Computed properties of YScCu2O2Te2 (P4mm)

This crystal was derived from YScCu2O2Se2 (P4mm) by replacing Se by Te.

Structure relaxed by r2SCAN in our DFT code. Also run on that structure: the hybrid HSE06 (our DFT code). Relaxed separately: PBEsol (our DFT code) and the machine-learned potential SevenNet-0+D3(BJ).

Computing times, on virtual CPUs of a shared AMD EPYC server
Method | k-points | One run
r2SCAN (our DFT code) | 7×7×3 | 43 s on 1 CPU
PBEsol (our DFT code) | 7×7×3 | 22 s on 1 CPU
r2SCAN+D3(BJ)-ATM (our DFT code) | 7×7×3 | 22 s on 1 CPU
TASK (GPAW) | 7×7×3 | not given
HSEsol (VASP) | 4×4×2 | not given
HSE06 (our DFT code) | 4×4×2 | 80 s on 1 CPU
SevenNet-0+D3(BJ) | n/a | under 1 s on 1 CPU
One run is the wall time to compute the 8-atom cell from scratch, at fixed geometry with those k-points, plus any analysis of its bands, orbitals and charges, which differs between methods.

Spin-orbit coupling is left out of the properties listed below, though the crystal holds Te.

The crystal is tetragonal (P4mm). Its primitive cell in extended XYZ format, in Å:
8
Lattice="3.8883 0 0 0 3.8883 0 0 0 9.3852" pbc="T T T"
O 1.944 0 8.083
O 0 1.944 8.083
Sc 1.944 1.944 7.202
Cu 1.944 0 3.498
Cu 0 1.944 3.498
Te 0 0 5.275
Te 1.944 1.944 1.681
Y 0 0 9.218

Y has 4 O at 2.25 Å; Sc has 4 O at 2.13 Å.

Property | Method and value
Band gap (eV) | r2SCAN gives 0.70, HSE06 gives 1.26, PBEsol gives 0.51
Formation energy (eV/atom) | r2SCAN gives −1.925, PBEsol gives −1.779, SevenNet-0+D3(BJ) gives −1.811
Volume per atom (Å³) | r2SCAN gives 17.74, PBEsol gives 17.17, SevenNet-0+D3(BJ) gives 17.31
Mean static permittivity | r2SCAN gives 27.7
Bulk modulus (GPa) | PBEsol gives 87, SevenNet-0+D3(BJ) gives 81
Harmonic-mean electron mass (m_e) | r2SCAN gives 1.110, PBEsol gives 1.161
Mean electronic permittivity | r2SCAN gives 9.32
Shear modulus (GPa) | PBEsol gives 31, SevenNet-0+D3(BJ) gives 28

In r2SCAN the gap is indirect; the valence edge is mainly Te p and Cu d; the conduction edge is mainly Sc d.

At 0 K, r2SCAN finds no imaginary vibration at the zone centre.